Relaxed structures: W2Mo2SeTe7

In W2Mo2SeTe7, one Mo atom in 6 (site 2 of 2) was replaced by In or Bi. All runs used one cell of 36 atoms, in which the atoms and the lattice relaxed.

In substituting for Mo (site 2 of 2) in W2Mo2SeTe7 (P3m1), 1 in 6, relaxed in rev-vdW-DF2 (VASP):
{"group": "P31m", "cell": {"a": 6.119, "c": 28.044}, "sites": [["In", "1a", 0, 0, 0.6198], ["Mo", "1a", 0, 0, 0.1273], ["Mo", "2b", "1/3", "2/3", 0.1273], ["Mo", "2b", "1/3", "2/3", 0.6205], ["Se", "1a", 0, 0, 0.4365], ["Se", "2b", "1/3", "2/3", 0.4361], ["Te", "1a", 0, 0, 0.3138], ["Te", "1a", 0, 0, 0.8105], ["Te", "1a", 0, 0, 0.9411], ["Te", "2b", "1/3", "2/3", 0.314], ["Te", "2b", "1/3", "2/3", 0.811], ["Te", "2b", "1/3", "2/3", 0.9409], ["Te", "3c", 0, 0.3333, 0.0624], ["Te", "3c", 0, 0.3334, 0.192], ["Te", "3c", 0, 0.3633, 0.6896], ["Te", "3c", 0, 0.3658, 0.5511], ["W", "3c", 0, 0.3324, 0.876], ["W", "3c", 0, 0.3327, 0.3794]]}
